Relaxed structures: Sc2InN3

In Sc2InN3, one Sc atom in 10 was replaced by Ti, Zr or Hf. All runs used one cell of 30 atoms, in which the atoms and the lattice relaxed.

Ti substituting for Sc in Sc2InN3 (Immm), 1 in 10, relaxed in PBEsol (VASP):
30
Lattice="-4.8045 -2.2579 -4.7879 -4.8045 -2.2579 4.7879 -6.4061 4.5158 0" pbc="T T T"
In -4.8 -2.255 -4.782
Sc -9.616 -0.008 -3.189
Sc -6.406 0 -3.234
N -6.413 -2.262 -3.109
N -9.609 2.258 -3.099
N -11.21 -0.09 -1.663
N -8.016 0.01 -1.679
N -4.796 -0.01 -1.679
Sc -8.023 -2.257 -1.587
Sc -4.81 -2.249 -1.598
Sc -8.002 2.249 -1.598
N -6.408 -2.258 0.003
N -9.643 -2.247 -0.037
In -12.817 -0.003 0.006
In -9.617 0.003 -0.002
In -6.406 0 -0.037
In -3.195 -0.003 -0.002
N -9.609 2.258 0.006
N -6.404 2.258 0.003
Sc -8 -2.25 1.599
Sc -4.808 -2.253 1.604
Sc -8.004 2.253 1.604
N -11.204 0.004 1.679
N -7.938 -0.002 1.735
N -4.874 0.002 1.735
N -6.406 -2.168 3.125
Ti -6.406 0 3.131
N -9.609 2.258 3.116
Sc -9.594 -0.001 3.201
N -7.973 -0.01 4.751

Zr substituting for Sc in Sc2InN3 (Immm), 1 in 10, relaxed in PBEsol (VASP):
30
Lattice="-4.8289 -2.2727 -4.8085 -4.8289 -2.2727 4.8085 -6.4379 4.544 0" pbc="T T T"
In -11.257 2.254 -4.798
Sc -9.648 0.012 -3.212
Sc -6.438 -0.001 -3.194
N -6.439 -2.274 -3.128
N -9.657 2.271 -3.123
N -11.265 -0.025 -1.681
N -8.053 0.002 -1.683
N -4.823 -0.003 -1.683
Sc -8.031 -2.276 -1.602
Sc -4.828 -2.269 -1.604
Sc -8.048 2.268 -1.604
N -9.666 -2.271 -0.006
N -6.437 -2.269 -0.001
In -12.886 0.016 0.011
In -9.646 0.013 0.011
In -6.438 -0.001 -0.035
In -3.23 -0.014 0.011
N -9.657 2.271 0
N -6.44 2.268 -0.001
Sc -8.057 -2.285 1.596
Sc -11.26 2.256 1.596
Sc -8.055 2.287 1.596
N -11.266 0.001 1.68
N -8.034 -0.001 1.693
N -4.842 0 1.693
N -6.441 -2.249 3.127
N -9.657 2.271 3.129
Sc -9.675 0.002 3.207
Zr -6.438 -0.001 3.202
N -8.039 -0.003 4.802

Hf substituting for Sc in Sc2InN3 (Immm), 1 in 10, relaxed in PBEsol (VASP):
30
Lattice="-4.8235 -2.2701 -4.8049 -4.8235 -2.2701 4.8049 -6.4308 4.5392 0" pbc="T T T"
In -11.245 2.254 -4.794
Sc -9.638 0.009 -3.21
Sc -6.431 0 -3.193
N -6.433 -2.273 -3.125
N -9.647 2.269 -3.12
N -11.251 -0.046 -1.677
N -8.045 0.005 -1.682
N -4.817 -0.005 -1.682
Sc -8.023 -2.274 -1.601
Sc -4.823 -2.268 -1.602
Sc -8.039 2.267 -1.602
N -9.673 -2.266 -0.021
N -6.433 -2.267 -0.001
In -12.871 0.014 0.011
In -9.635 0.013 0.011
In -6.431 0 -0.034
In -3.227 -0.014 0.011
N -9.647 2.269 0.001
N -6.43 2.267 -0.001
Sc -8.048 -2.28 1.595
Sc -11.248 2.256 1.596
Sc -8.045 2.282 1.596
N -11.253 0.002 1.68
N -8.013 -0.002 1.702
N -4.849 0.002 1.702
N -6.435 -2.225 3.128
N -9.647 2.269 3.126
Sc -9.663 0.003 3.203
Hf -6.431 0 3.199
N -8.013 -0.004 4.784
